Monoclinic Mg3Se2S from first principles

This crystal was built from MgSe (R3m) by replacing 33.3% of the Se by S in an ordered pattern.

Method
The geometry is from HSE06 (VASP, 370 eV cutoff) under symmetry constraints. Values from r2SCAN (VASP) and the machine-learned potential PET-OMAD-S+D3(BJ) follow a separate relaxation.

Computing times, on virtual CPUs of a shared Intel Xeon server
Method | k-points | One run
HSE06 (VASP) | 5×3×2 | 6.2 min on 4 CPUs
r2SCAN (VASP) | 6×3×2 | 4 min on 1 CPU
r2SCAN+rVV10 (VASP) | 6×3×2 | 3.9 min on 1 CPU
MS1 (VASP) | 6×3×2 | 4.1 min on 1 CPU
DSH (VASP) | 3×2×1 | 88 s on 1 CPU
PET-OMAD-S+D3(BJ) | n/a | under 1 s on 1 CPU
One run is the wall time to compute the 12-atom cell from scratch, at fixed geometry with those k-points, plus any analysis of its bands, orbitals and charges, which differs between methods. One run of DSH (VASP) leaves out the run for its permittivity. Semilocal runs correct the energies, forces and stresses of HSE06 (VASP) for a coarse k-mesh, and a single run's time leaves them out.

The formation energy's elemental references include the S8 molecule. The HSE06 k-mesh is coarse, which can put its gap about 0.05 eV off.

Structure
The crystal is monoclinic (Pm). Its primitive cell in extended XYZ format, in Å:
12
Lattice="-2.0732 -3.5909 0 -6.2229 3.5928 -0.0015 2.0725 -1.1966 -10.0646" pbc="T T T"
Mg -0.059 0.034 -0.058
Mg -2.02 -1.228 -10.013
Mg 0.017 -0.01 -6.8
Mg -4.165 0.011 -6.697
Mg -6.282 1.233 -3.265
Mg -2.013 1.162 -3.331
S -0.006 0.003 -2.516
S 0.007 -0.004 -9.263
Se -4.142 -0.002 -2.511
Se -4.161 0.009 -9.271
Se -0.024 -2.38 -5.852
Se -2.051 1.184 -5.896

Stability
At 0 K, PET-OMAD-S+D3(BJ) finds no imaginary vibration in a supercell of 24 atoms. Its HSE06 energy of mixing from MgSe and MgS in the R3m structure is +6 meV/atom.

Properties
Property | HSE06 | r2SCAN | PET-OMAD-S+D3(BJ)
Band gap (eV) | 3.79 | 3.48 | n/a
Formation energy (eV/atom) | −1.458 | −1.529 | −1.280
Volume per atom (Å³) | 24.99 | 24.93 | 24.08
Bulk modulus (GPa) | n/a | n/a | 51

In HSE06 the gap is direct in this ordered cell; the valence edge is mainly Se p; the conduction edge is mainly Se s, Mg s and S s.